Relaxed structures: Ti2Ni2Cu2Al9

The amount of Co in Ti2Ni2Cu2Al9 was varied, by putting it in place of one Ni atom (next to 8 Al and 3 Ti) in cells of 45 and 30 atoms. In each cell the atoms and the lattice relaxed.

Co substituting for Ni (next to 8 Al and 3 Ti) in Ti2Ni2Cu2Al9 (P3m1), 16.7% Co, relaxed in PBEsol:
{"group": "P31m", "cell": {"a": 7.096, "c": 15.757}, "sites": [["Al", "1a", 0, 0, 0.1933], ["Al", "1a", 0, 0, 0.553], ["Al", "1a", 0, 0, 0.8614], ["Al", "2b", "1/3", "2/3", 0.1969], ["Al", "2b", "1/3", "2/3", 0.5533], ["Al", "2b", "1/3", "2/3", 0.8649], ["Al", "3c", 0, 0.3323, 0.1165], ["Al", "3c", 0, 0.3332, 0.4637], ["Al", "3c", 0, 0.3339, 0.7767], ["Al", "3c", 0, 0.6651, 0.027], ["Al", "3c", 0, 0.6663, 0.3651], ["Al", "3c", 0, 0.6666, 0.6525], ["Co", "1a", 0, 0, 0.0236], ["Cu", "1a", 0, 0, 0.3966], ["Cu", "1a", 0, 0, 0.7059], ["Cu", "2b", "1/3", "2/3", 0.3961], ["Cu", "2b", "1/3", "2/3", 0.7068], ["Ni", "2b", "1/3", "2/3", 0.0301], ["Ni", "3c", 0, 0.3336, 0.6202], ["Ti", "3c", 0, 0.3282, 0.949], ["Ti", "3c", 0, 0.3318, 0.2859]]}

Co substituting for Ni (next to 8 Al and 3 Ti) in Ti2Ni2Cu2Al9 (P3m1), 16.7% Co, relaxed in r2SCAN:
{"group": "P31m", "cell": {"a": 7.113, "c": 15.825}, "sites": [["Al", "1a", 0, 0, 0.1399], ["Al", "1a", 0, 0, 0.4463], ["Al", "1a", 0, 0, 0.8088], ["Al", "2b", "1/3", "2/3", 0.1358], ["Al", "2b", "1/3", "2/3", 0.4459], ["Al", "2b", "1/3", "2/3", 0.8046], ["Al", "3c", 0, 0.3333, 0.348], ["Al", "3c", 0, 0.3337, 0.6336], ["Al", "3c", 0, 0.3351, 0.9725], ["Al", "3c", 0, 0.6662, 0.2236], ["Al", "3c", 0, 0.6668, 0.5358], ["Al", "3c", 0, 0.6673, 0.884], ["Co", "1a", 0, 0, 0.9773], ["Cu", "1a", 0, 0, 0.2942], ["Cu", "1a", 0, 0, 0.6016], ["Cu", "2b", "1/3", "2/3", 0.293], ["Cu", "2b", "1/3", "2/3", 0.6021], ["Ni", "2b", "1/3", "2/3", 0.9696], ["Ni", "3c", 0, 0.6663, 0.3796], ["Ti", "3c", 0, 0.6684, 0.7145], ["Ti", "3c", 0, 0.6724, 0.0516]]}

Co substituting for Ni (next to 8 Al and 3 Ti) in Ti2Ni2Cu2Al9 (P3m1), 25% Co, relaxed in PBEsol:
30
Lattice="0 2.0472 -3.5458 0 2.0472 3.5458 31.5419 0 0" pbc="T T T"
Al 1.822 2.047 -1.182
Ti 4.503 2.047 -1.182
Al 7.317 2.047 -1.182
Ni 9.791 2.047 -1.182
Al 12.258 2.047 -1.182
Ti 14.967 2.047 -1.182
Al 17.624 2.047 -1.182
Ti 20.288 2.047 -1.182
Al 23.08 2.047 -1.182
Ni 25.545 2.047 -1.182
Al 28.01 2.047 -1.182
Ti 30.753 2.047 -1.182
Al 0.461 0 0
Al 5.766 0 0
Al 10.303 0 0
Al 16.19 0 0
Al 21.527 0 0
Al 26.051 0 0
Co 0.346 2.047 1.182
Al 3.033 2.047 1.182
Cu 6.261 2.047 1.182
Al 8.73 2.047 1.182
Cu 11.149 2.047 1.182
Al 13.631 2.047 1.182
Ni 16.269 2.047 1.182
Al 18.894 2.047 1.182
Cu 22.016 2.047 1.182
Al 24.49 2.047 1.182
Cu 26.907 2.047 1.182
Al 29.375 2.047 1.182

Co substituting for Ni (next to 8 Al and 3 Ti) in Ti2Ni2Cu2Al9 (P3m1), 25% Co, relaxed in r2SCAN:
30
Lattice="0 2.052 -3.5542 0 2.052 3.5542 31.6647 0 0" pbc="T T T"
Al 1.825 2.052 -1.185
Ti 4.515 2.052 -1.185
Al 7.354 2.052 -1.185
Ni 9.832 2.052 -1.185
Al 12.301 2.052 -1.185
Ti 15.014 2.052 -1.185
Al 17.683 2.052 -1.185
Ti 20.36 2.052 -1.185
Al 23.176 2.052 -1.185
Ni 25.646 2.052 -1.185
Al 28.112 2.052 -1.185
Ti 30.865 2.052 -1.185
Al 0.479 0 0
Al 5.808 0 0
Al 10.336 0 0
Al 16.256 0 0
Al 21.629 0 0
Al 26.144 0 0
Co 0.334 2.052 1.185
Al 3.023 2.052 1.185
Cu 6.313 2.052 1.185
Al 8.776 2.052 1.185
Cu 11.195 2.052 1.185
Al 13.672 2.052 1.185
Ni 16.34 2.052 1.185
Al 18.94 2.052 1.185
Cu 22.128 2.052 1.185
Al 24.596 2.052 1.185
Cu 27.013 2.052 1.185
Al 29.472 2.052 1.185
